Relaxed structures: Cu3Sn

Hydrostatic pressure was applied to Cu3Sn. The atoms and the lattice relaxed at each pressure.

Cu3Sn (Fm-3m), unstable to distortion according to a learned potential, relaxed in AM05 (VASP):
{"group": "Fm-3m", "cell": {"a": 6.053}, "sites": [["Cu", "4a", 0, 0, 0], ["Cu", "8c", 0.25, 0.25, 0.25], ["Sn", "4b", 0, 0, 0.5]]}

Cu3Sn (Fm-3m), at 4 GPa, relaxed in r2SCAN (VASP):
{"group": "Fm-3m", "cell": {"a": 6.027}, "sites": [["Cu", "4a", 0, 0, 0], ["Cu", "8c", 0.25, 0.25, 0.25], ["Sn", "4b", 0, 0, 0.5]]}

Cu3Sn (Fm-3m), at 4 GPa, relaxed in PBEsol (GPAW):
{"group": "Fm-3m", "cell": {"a": 6.006}, "sites": [["Cu", "4a", 0, 0, 0], ["Cu", "8c", 0.25, 0.25, 0.25], ["Sn", "4b", 0, 0, 0.5]]}

Cu3Sn (Fm-3m), at 4 GPa, relaxed in AM05 (VASP):
{"group": "Fm-3m", "cell": {"a": 5.995}, "sites": [["Cu", "4a", 0, 0, 0], ["Cu", "8c", 0.25, 0.25, 0.25], ["Sn", "4b", 0, 0, 0.5]]}

Cu3Sn (Fm-3m), at 8 GPa, relaxed in r2SCAN (VASP):
{"group": "Fm-3m", "cell": {"a": 5.976}, "sites": [["Cu", "4a", 0, 0, 0], ["Cu", "8c", 0.25, 0.25, 0.25], ["Sn", "4b", 0, 0, 0.5]]}

Cu3Sn (Fm-3m), at 8 GPa, relaxed in PBEsol (GPAW):
{"group": "Fm-3m", "cell": {"a": 5.955}, "sites": [["Cu", "4a", 0, 0, 0], ["Cu", "8c", 0.25, 0.25, 0.25], ["Sn", "4b", 0, 0, 0.5]]}

Cu3Sn (Fm-3m), at 8 GPa, relaxed in AM05 (VASP):
{"group": "Fm-3m", "cell": {"a": 5.945}, "sites": [["Cu", "4a", 0, 0, 0], ["Cu", "8c", 0.25, 0.25, 0.25], ["Sn", "4b", 0, 0, 0.5]]}

Cu3Sn (Fm-3m), at 12 GPa, relaxed in r2SCAN (VASP):
{"group": "Fm-3m", "cell": {"a": 5.931}, "sites": [["Cu", "4a", 0, 0, 0], ["Cu", "8c", 0.25, 0.25, 0.25], ["Sn", "4b", 0, 0, 0.5]]}

Cu3Sn (Fm-3m), at 12 GPa, relaxed in PBEsol (GPAW):
{"group": "Fm-3m", "cell": {"a": 5.911}, "sites": [["Cu", "4a", 0, 0, 0], ["Cu", "8c", 0.25, 0.25, 0.25], ["Sn", "4b", 0, 0, 0.5]]}

Cu3Sn (Fm-3m), at 12 GPa, relaxed in AM05 (VASP):
{"group": "Fm-3m", "cell": {"a": 5.9}, "sites": [["Cu", "4a", 0, 0, 0], ["Cu", "8c", 0.25, 0.25, 0.25], ["Sn", "4b", 0, 0, 0.5]]}

Cu3Sn (Fm-3m), at 16 GPa, relaxed in r2SCAN (VASP):
{"group": "Fm-3m", "cell": {"a": 5.89}, "sites": [["Cu", "4a", 0, 0, 0], ["Cu", "8c", 0.25, 0.25, 0.25], ["Sn", "4b", 0, 0, 0.5]]}

Cu3Sn (Fm-3m), at 16 GPa, relaxed in PBEsol (GPAW):
{"group": "Fm-3m", "cell": {"a": 5.871}, "sites": [["Cu", "4a", 0, 0, 0], ["Cu", "8c", 0.25, 0.25, 0.25], ["Sn", "4b", 0, 0, 0.5]]}

Cu3Sn (Fm-3m), at 16 GPa, relaxed in AM05 (VASP):
{"group": "Fm-3m", "cell": {"a": 5.86}, "sites": [["Cu", "4a", 0, 0, 0], ["Cu", "8c", 0.25, 0.25, 0.25], ["Sn", "4b", 0, 0, 0.5]]}
